Crystal record: MgTiCu2 (Fm-3m)

This crystal was built from MgScCu2 (Fm-3m) by replacing Sc by Ti.

Method
VASP relaxed the cell in r2SCAN, with PBE PAW potentials (Mg, Ti_sv, Cu), a 500 eV cutoff, Gaussian smearing of 0.1 eV. A copy was also relaxed with the hybrid HSE06 (VASP).

Computing times, on virtual CPUs of a shared AMD EPYC server
Method | k-points | One run
r2SCAN (VASP) | 10×10×10 | 4.3 min on 1 CPU
revTPSS (VASP) | 10×10×10 | 3.3 min on 2 CPUs
TM (VASP) | 10×10×10 | 3 min on 2 CPUs
HSE06 (VASP) | 8×8×8 | 10 min on 16 CPUs
One run is the wall time to compute the 4-atom cell from scratch, at fixed geometry with those k-points, plus any analysis of its bands, orbitals and charges, which differs between methods. HSE06 (VASP) takes its exact exchange from every second k-point along each axis.

The thermal expansion is from quasi-harmonic theory to first order, for the perfect crystal. Against 74 measured crystals, r2SCAN's mean coefficient was typically 10% off, and one time in ten 30% or more. PBEsol's was no worse, at 9% and 21%. The phonons were computed in supercells, with k-meshes of their own and a smearing of 0.3 eV. The learned potential's expansion is only a rough guide: typically 10% off PBEsol's, and at times a third or more. A metal's electrons add a small part, which the learned potential leaves out. The heat capacity is that of harmonic phonons and any free electrons at the static lattice, with the work of expansion. Against 65 measured crystals, the heat capacity in r2SCAN or PBEsol was typically 1.5% off, and one time in ten 5% or more. HSE06 tends to make a metal's bands too wide and its moments too large, so a GGA is often nearer to measurement.

Structure
The crystal is cubic (Fm-3m). Its primitive cell in extended XYZ format, in Å:
4
Lattice="0 3.0643 3.0643 3.0643 0 3.0643 3.0643 3.0643 0" pbc="T T T"
Mg 3.064 3.064 3.064
Ti 0 0 0
Cu 1.532 1.532 1.532
Cu 4.597 4.597 4.597

Properties
Formation energy (eV/atom): r2SCAN gives −0.088, HSE06 gives −0.039
Volume per atom (Å³): r2SCAN gives 14.39, HSE06 gives 14.61
Mean linear thermal expansion coefficient at 300 K (10⁻⁶/K): r2SCAN gives 13.3
Heat capacity at constant pressure at 300 K (J/(K·mol of atoms)): r2SCAN gives 23.9

It has no band gap in r2SCAN, and the states at the Fermi level are mainly Ti d and Cu d. It has none in HSE06 either.

Stability
At 0 K, r2SCAN finds no imaginary vibration at the zone centre.